Relaxed structures: Pb5SSe3Te

In Pb5SSe3Te, every Pb atom was replaced by Zn, Cd or Sn. Each began in the structure of Pb5SSe3Te, and the atoms and the lattice relaxed within its symmetry.

Pb5SSe3Te (R3m), relaxed in r2SCAN (VASP):
{"group": "R3m", "cell": {"a": 4.391, "c": 53.727}, "sites": [["Pb", "3a", 0, 0, 0.1996], ["Pb", "3a", 0, 0, 0.3975], ["Pb", "3a", 0, 0, 0.599], ["Pb", "3a", 0, 0, 0.8053], ["Pb", "3a", 0, 0, 0.9983], ["S", "3a", 0, 0, 0.5024], ["Se", "3a", 0, 0, 0.2988], ["Se", "3a", 0, 0, 0.6981], ["Se", "3a", 0, 0, 0.8994], ["Te", "3a", 0, 0, 0.1015]]}

Zn5SSe3Te (R3m), unstable to distortion according to a learned potential, relaxed in r2SCAN (VASP):
{"group": "R3m", "cell": {"a": 3.761, "c": 46.991}, "sites": [["S", "3a", 0, 0, 0.4976], ["Se", "3a", 0, 0, 0.1007], ["Se", "3a", 0, 0, 0.3025], ["Se", "3a", 0, 0, 0.7017], ["Te", "3a", 0, 0, 0.8988], ["Zn", "3a", 0, 0, 0.0031], ["Zn", "3a", 0, 0, 0.1916], ["Zn", "3a", 0, 0, 0.4008], ["Zn", "3a", 0, 0, 0.6048], ["Zn", "3a", 0, 0, 0.7984]]}

Zn5SSe3Te (R3m), unstable to distortion according to a learned potential, relaxed in PBEsol (VASP):
{"group": "R3m", "cell": {"a": 3.722, "c": 46.747}, "sites": [["S", "3a", 0, 0, 0.4975], ["Se", "3a", 0, 0, 0.1007], ["Se", "3a", 0, 0, 0.3024], ["Se", "3a", 0, 0, 0.7016], ["Te", "3a", 0, 0, 0.8987], ["Zn", "3a", 0, 0, 0.0033], ["Zn", "3a", 0, 0, 0.1913], ["Zn", "3a", 0, 0, 0.4009], ["Zn", "3a", 0, 0, 0.6051], ["Zn", "3a", 0, 0, 0.7985]]}

Cd5SSe3Te (R3m), unstable to distortion according to a learned potential, relaxed in r2SCAN (VASP):
{"group": "R3m", "cell": {"a": 4.036, "c": 49.892}, "sites": [["Cd", "3a", 0, 0, 0.0022], ["Cd", "3a", 0, 0, 0.1938], ["Cd", "3a", 0, 0, 0.401], ["Cd", "3a", 0, 0, 0.6033], ["Cd", "3a", 0, 0, 0.7996], ["S", "3a", 0, 0, 0.4973], ["Se", "3a", 0, 0, 0.1006], ["Se", "3a", 0, 0, 0.3022], ["Se", "3a", 0, 0, 0.7014], ["Te", "3a", 0, 0, 0.8986]]}

Cd5SSe3Te (R3m), unstable to distortion according to a learned potential, relaxed in PBEsol (VASP):
{"group": "R3m", "cell": {"a": 3.985, "c": 49.6}, "sites": [["Cd", "3a", 0, 0, 0.2005], ["Cd", "3a", 0, 0, 0.3965], ["Cd", "3a", 0, 0, 0.599], ["Cd", "3a", 0, 0, 0.8066], ["Cd", "3a", 0, 0, 0.9976], ["S", "3a", 0, 0, 0.5026], ["Se", "3a", 0, 0, 0.2986], ["Se", "3a", 0, 0, 0.6978], ["Se", "3a", 0, 0, 0.8994], ["Te", "3a", 0, 0, 0.1015]]}

Sn5SSe3Te (R3m), relaxed in r2SCAN (VASP):
{"group": "R3m", "cell": {"a": 4.264, "c": 53.702}, "sites": [["S", "3a", 0, 0, 0.5053], ["Se", "3a", 0, 0, 0.3013], ["Se", "3a", 0, 0, 0.7006], ["Se", "3a", 0, 0, 0.9017], ["Sn", "3a", 0, 0, 0.1971], ["Sn", "3a", 0, 0, 0.3953], ["Sn", "3a", 0, 0, 0.5966], ["Sn", "3a", 0, 0, 0.8028], ["Sn", "3a", 0, 0, 0.9961], ["Te", "3a", 0, 0, 0.1032]]}

Sn5SSe3Te (R3m), held on the lattice of Pb5SSe3Te, relaxed in r2SCAN (VASP):
{"group": "R3m", "cell": {"a": 4.391, "c": 53.728}, "sites": [["S", "3a", 0, 0, 0.506], ["Se", "3a", 0, 0, 0.302], ["Se", "3a", 0, 0, 0.7014], ["Se", "3a", 0, 0, 0.9025], ["Sn", "3a", 0, 0, 0.1964], ["Sn", "3a", 0, 0, 0.3946], ["Sn", "3a", 0, 0, 0.5959], ["Sn", "3a", 0, 0, 0.8021], ["Sn", "3a", 0, 0, 0.9954], ["Te", "3a", 0, 0, 0.1037]]}
